Relaxed structures from a DFT study of Pd on Al's site in AlN (P63mc); neutral

They can include metastable forms, forms that only their symmetry keeps from distorting, and reference structures, such as a clean host or a free molecule. Many lattices were held, and may come from another functional.

A supercell with the defect (35 Al, 36 N and 1 Pd atoms, net moment 3 μB), relaxed in r2SCAN:
72
Lattice="9.3154 0 0 4.6577 8.0673 0 0 0 9.952" pbc="T T T"
Al 3.126 1.8 0.018
Al 6.187 1.8 0.018
Pd 9.314 1.793 0.019
Al 4.657 4.482 0.008
Al 7.745 4.498 0.018
Al 10.884 4.498 0.018
Al 6.215 7.149 0.018
Al 12.414 7.149 0.018
Al 9.314 7.171 0.003
N 3.105 1.793 1.913
N 6.209 1.793 1.913
N 4.657 4.482 1.905
N 7.762 4.483 1.913
N 10.867 4.483 1.913
N 6.21 7.171 1.913
N 9.314 7.171 1.904
N 12.419 7.171 1.913
N 9.314 1.793 2.123
Al 1.573 0.884 2.531
Al 4.657 0.893 2.497
Al 7.741 0.884 2.531
Al 3.105 3.586 2.499
Al 6.209 3.586 2.499
Al 9.314 3.61 2.531
Al 4.657 6.274 2.499
Al 7.765 6.277 2.497
Al 10.864 6.277 2.497
N 1.566 0.888 4.424
N 4.657 0.894 4.391
N 7.748 0.889 4.424
N 3.107 3.587 4.392
N 6.207 3.587 4.392
N 9.314 3.602 4.424
N 4.657 6.272 4.392
N 7.765 6.276 4.391
N 10.864 6.276 4.391
Al 3.114 1.797 4.985
Al 6.199 1.797 4.985
Al 9.314 1.793 4.969
Al 4.657 4.482 4.987
Al 7.753 4.489 4.985
Al 10.876 4.489 4.985
Al 6.211 7.16 4.985
Al 9.314 7.171 4.988
Al 12.418 7.16 4.985
N 3.115 1.801 6.872
N 6.198 1.801 6.872
N 9.314 1.793 6.884
N 4.657 4.482 6.885
N 7.749 4.488 6.872
N 10.88 4.488 6.872
N 6.208 7.158 6.872
N 9.314 7.171 6.888
N 12.421 7.158 6.872
Al 1.566 0.889 7.431
Al 7.748 0.889 7.431
Al 9.314 3.602 7.431
Al 4.657 0.899 7.477
Al 3.105 3.586 7.471
Al 6.209 3.586 7.471
Al 4.657 6.274 7.471
Al 7.76 6.274 7.477
Al 10.869 6.274 7.477
N 1.705 0.808 9.301
N 7.608 0.808 9.301
N 9.314 3.763 9.301
N 4.657 0.899 9.373
N 3.106 3.587 9.374
N 6.208 3.587 9.374
N 4.657 6.273 9.374
N 7.76 6.274 9.373
N 10.869 6.274 9.373

A supercell with the defect (95 Al, 96 N and 1 Pd atoms, net moment 3 μB), relaxed in r2SCAN:
192
Lattice="12.4205 0 0 6.2102 10.7565 0 0 0 14.928" pbc="T T T"
Al 3.137 1.8 0.017
Al 6.21 1.796 0.011
Al 9.282 1.8 0.017
Pd 12.418 1.791 0.012
Al 4.661 4.484 0.008
Al 7.76 4.484 0.008
Al 10.847 4.507 0.016
Al 13.995 4.506 0.017
Al 6.211 7.168 0.008
Al 9.314 7.17 0.01
Al 12.42 7.171 0.005
Al 15.528 7.169 0.011
Al 7.774 9.829 0.016
Al 17.067 9.828 0.017
Al 10.868 9.859 0.005
Al 13.972 9.859 0.005
N 3.108 1.792 1.913
N 6.21 1.794 1.91
N 9.312 1.792 1.913
N 4.656 4.481 1.908
N 7.764 4.481 1.908
N 10.866 4.484 1.913
N 13.974 4.484 1.913
N 6.21 7.172 1.908
N 9.314 7.17 1.909
N 12.42 7.17 1.907
N 15.527 7.17 1.91
N 7.764 9.857 1.913
N 10.867 9.86 1.907
N 13.973 9.86 1.907
N 17.076 9.857 1.913
N 12.42 1.792 2.118
Al 1.575 0.883 2.53
Al 4.662 0.895 2.5
Al 7.759 0.895 2.5
Al 10.845 0.883 2.53
Al 3.105 3.585 2.504
Al 6.21 3.586 2.498
Al 9.316 3.585 2.504
Al 12.421 3.611 2.53
Al 4.659 6.274 2.498
Al 7.762 6.274 2.498
Al 10.867 6.279 2.5
Al 13.974 6.279 2.5
Al 6.21 8.965 2.504
Al 9.318 8.961 2.5
Al 12.42 8.964 2.494
Al 15.522 8.961 2.5
N 1.567 0.888 4.424
N 4.66 0.896 4.398
N 7.761 0.896 4.398
N 10.854 0.888 4.424
N 3.106 3.586 4.402
N 6.211 3.586 4.395
N 9.316 3.586 4.401
N 12.421 3.603 4.424
N 4.658 6.275 4.395
N 7.763 6.275 4.395
N 10.868 6.277 4.398
N 13.974 6.277 4.398
N 6.211 8.964 4.401
N 9.317 8.962 4.397
N 12.421 8.964 4.393
N 15.525 8.962 4.397
Al 3.112 1.793 4.996
Al 6.21 1.794 4.986
Al 9.308 1.793 4.996
Al 12.42 1.793 4.975
Al 4.659 4.483 4.986
Al 7.761 4.483 4.985
Al 10.864 4.487 4.996
Al 13.977 4.487 4.996
Al 6.21 7.169 4.985
Al 9.315 7.171 4.986
Al 12.42 7.172 4.985
Al 15.526 7.171 4.986
Al 7.766 9.854 4.996
Al 10.869 9.859 4.985
Al 13.972 9.859 4.985
Al 17.075 9.854 4.996
N 3.108 1.793 6.891
N 6.21 1.793 6.883
N 9.311 1.793 6.891
N 12.42 1.792 6.881
N 4.659 4.483 6.882
N 7.76 4.483 6.882
N 10.865 4.484 6.89
N 13.975 4.484 6.891
N 6.21 7.168 6.882
N 9.314 7.17 6.882
N 12.42 7.172 6.882
N 15.526 7.17 6.882
N 7.763 9.856 6.89
N 10.869 9.859 6.882
N 13.971 9.859 6.882
N 17.077 9.856 6.891
Al 1.552 0.897 7.469
Al 4.661 0.895 7.473
Al 7.76 0.895 7.473
Al 10.868 0.897 7.469
Al 3.109 3.588 7.472
Al 6.21 3.586 7.473
Al 9.312 3.588 7.472
Al 12.42 3.585 7.469
Al 4.658 6.274 7.473
Al 7.763 6.274 7.473
Al 10.868 6.278 7.473
Al 13.973 6.278 7.473
Al 6.21 8.959 7.472
Al 9.318 8.962 7.473
Al 12.42 8.964 7.474
Al 15.523 8.962 7.473
N 1.554 0.897 9.37
N 4.661 0.894 9.368
N 7.76 0.894 9.368
N 10.868 0.896 9.37
N 3.11 3.589 9.365
N 6.211 3.586 9.37
N 9.312 3.589 9.365
N 12.421 3.587 9.37
N 4.658 6.275 9.37
N 7.763 6.275 9.37
N 10.869 6.279 9.368
N 13.973 6.279 9.368
N 6.211 8.959 9.365
N 9.32 8.962 9.368
N 12.421 8.964 9.372
N 15.522 8.962 9.368
Al 3.111 1.796 9.948
Al 9.31 1.796 9.947
Al 10.863 4.485 9.948
Al 13.978 4.485 9.948
Al 7.763 9.854 9.948
Al 17.078 9.854 9.947
Al 6.21 1.793 9.959
Al 12.42 1.793 9.953
Al 4.659 4.483 9.96
Al 7.762 4.483 9.961
Al 6.21 7.17 9.96
Al 9.315 7.171 9.96
Al 12.42 7.171 9.961
Al 15.526 7.171 9.959
Al 10.868 9.86 9.961
Al 13.972 9.86 9.961
N 3.115 1.799 11.839
N 9.305 1.799 11.839
N 10.857 4.487 11.84
N 13.983 4.487 11.839
N 7.762 9.848 11.839
N 17.078 9.848 11.839
N 6.21 1.794 11.856
N 12.42 1.792 11.863
N 4.659 4.483 11.859
N 7.761 4.483 11.859
N 6.21 7.169 11.859
N 9.314 7.17 11.856
N 12.42 7.17 11.86
N 15.526 7.17 11.856
N 10.867 9.86 11.86
N 13.973 9.86 11.86
Al 1.569 0.887 12.41
Al 4.659 0.898 12.446
Al 7.761 0.898 12.446
Al 10.851 0.886 12.409
Al 3.106 3.586 12.441
Al 6.21 3.585 12.447
Al 9.315 3.586 12.441
Al 12.421 3.605 12.41
Al 4.658 6.275 12.447
Al 7.763 6.275 12.447
Al 10.866 6.275 12.447
Al 13.975 6.275 12.446
Al 6.21 8.964 12.441
Al 9.314 8.962 12.447
Al 12.42 8.964 12.45
Al 15.526 8.961 12.446
N 1.714 0.804 14.279
N 10.705 0.803 14.278
N 4.675 0.897 14.345
N 7.745 0.897 14.345
N 3.109 3.588 14.346
N 6.211 3.587 14.348
N 9.313 3.588 14.345
N 12.421 3.771 14.279
N 4.66 6.275 14.348
N 7.762 6.275 14.348
N 10.859 6.29 14.346
N 13.982 6.29 14.345
N 9.324 8.948 14.346
N 15.517 8.948 14.345
N 6.211 8.961 14.345
N 12.42 8.964 14.348

A supercell with the defect (35 Al, 36 N and 1 Pd atoms, net moment 3 μB), relaxed in HSE06 with r2SCAN's correction to the forces for the k-mesh:
72
Lattice="9.3133 0 0 4.6567 8.0656 0 0 0 9.9491" pbc="T T T"
Al 3.127 1.799 0.016
Al 6.187 1.799 0.016
Pd 9.314 1.793 0.012
Al 4.657 4.481 0.007
Al 7.744 4.497 0.017
Al 10.882 4.497 0.016
Al 6.215 7.147 0.016
Al 12.412 7.147 0.016
Al 9.314 7.17 0.003
N 3.102 1.79 1.912
N 6.206 1.79 1.912
N 4.654 4.479 1.904
N 7.758 4.479 1.912
N 10.863 4.479 1.911
N 6.207 7.167 1.912
N 9.311 7.167 1.903
N 12.415 7.167 1.912
N 9.311 1.79 2.105
Al 1.572 0.884 2.528
Al 4.656 0.893 2.496
Al 7.741 0.884 2.528
Al 3.105 3.585 2.497
Al 6.208 3.585 2.497
Al 9.313 3.608 2.528
Al 4.656 6.272 2.497
Al 7.764 6.275 2.496
Al 10.862 6.275 2.496
N 1.568 0.891 4.421
N 4.659 0.895 4.389
N 7.75 0.891 4.421
N 3.109 3.588 4.39
N 6.209 3.588 4.39
N 9.316 3.602 4.421
N 4.659 6.272 4.39
N 7.766 6.277 4.389
N 10.865 6.277 4.389
Al 3.114 1.796 4.983
Al 6.199 1.796 4.983
Al 9.314 1.793 4.968
Al 4.657 4.481 4.985
Al 7.753 4.488 4.983
Al 10.874 4.488 4.983
Al 6.21 7.159 4.983
Al 9.313 7.17 4.985
Al 12.416 7.159 4.983
N 3.113 1.798 6.869
N 6.196 1.798 6.87
N 9.311 1.79 6.881
N 4.654 4.479 6.883
N 7.746 4.484 6.869
N 10.875 4.484 6.87
N 6.205 7.154 6.869
N 9.311 7.167 6.885
N 12.417 7.154 6.869
Al 1.566 0.888 7.429
Al 7.747 0.888 7.429
Al 9.313 3.601 7.429
Al 4.656 0.898 7.473
Al 3.105 3.585 7.468
Al 6.208 3.585 7.468
Al 4.656 6.272 7.468
Al 7.759 6.272 7.473
Al 10.867 6.272 7.473
N 1.7 0.814 9.301
N 7.619 0.815 9.301
N 9.315 3.755 9.301
N 4.659 0.9 9.369
N 3.108 3.588 9.37
N 6.21 3.588 9.37
N 4.659 6.274 9.37
N 7.762 6.275 9.369
N 10.869 6.275 9.369

A supercell with the defect (35 Al, 36 N and 1 Pd atoms, net moment 3 μB), relaxed in PBEsol with r2SCAN's correction to the forces for the k-mesh:
72
Lattice="9.3391 0 0 4.6695 8.0879 0 0 0 9.9644" pbc="T T T"
Al 3.132 1.807 0.017
Al 6.208 1.807 0.017
Pd 9.339 1.798 0.023
Al 4.67 4.494 0.006
Al 7.766 4.505 0.017
Al 10.913 4.505 0.017
Al 6.228 7.169 0.017
Al 9.339 7.189 0.002
Al 12.451 7.169 0.017
N 3.111 1.795 1.916
N 6.222 1.795 1.916
N 4.667 4.491 1.908
N 7.779 4.492 1.916
N 10.893 4.492 1.916
N 6.224 7.185 1.915
N 9.336 7.187 1.907
N 12.449 7.185 1.916
N 9.336 1.795 2.115
Al 1.578 0.886 2.527
Al 4.669 0.895 2.499
Al 7.76 0.885 2.527
Al 3.113 3.595 2.501
Al 6.225 3.595 2.501
Al 9.339 3.62 2.527
Al 4.669 6.289 2.501
Al 7.785 6.292 2.499
Al 10.892 6.292 2.499
N 1.573 0.893 4.426
N 4.672 0.898 4.397
N 7.771 0.893 4.426
N 3.118 3.599 4.398
N 6.226 3.598 4.398
N 9.342 3.613 4.426
N 4.672 6.29 4.398
N 7.788 6.295 4.397
N 10.896 6.295 4.397
Al 3.123 1.801 4.989
Al 6.217 1.801 4.99
Al 9.339 1.798 4.967
Al 4.67 4.494 4.992
Al 7.775 4.5 4.989
Al 10.904 4.5 4.99
Al 6.228 7.179 4.99
Al 9.339 7.19 4.993
Al 12.451 7.179 4.989
N 3.12 1.803 6.881
N 6.213 1.803 6.882
N 9.336 1.795 6.882
N 4.667 4.491 6.894
N 7.768 4.496 6.882
N 10.904 4.496 6.882
N 6.221 7.174 6.882
N 9.336 7.187 6.897
N 12.451 7.174 6.881
Al 1.566 0.893 7.439
Al 7.772 0.892 7.439
Al 9.339 3.606 7.439
Al 4.669 0.901 7.485
Al 3.114 3.595 7.479
Al 6.225 3.595 7.479
Al 4.669 6.289 7.479
Al 7.78 6.289 7.485
Al 10.897 6.289 7.485
N 1.7 0.82 9.316
N 7.645 0.82 9.316
N 9.341 3.759 9.316
N 4.672 0.904 9.386
N 3.118 3.599 9.384
N 6.226 3.599 9.384
N 4.672 6.29 9.384
N 7.783 6.292 9.386
N 10.9 6.292 9.386
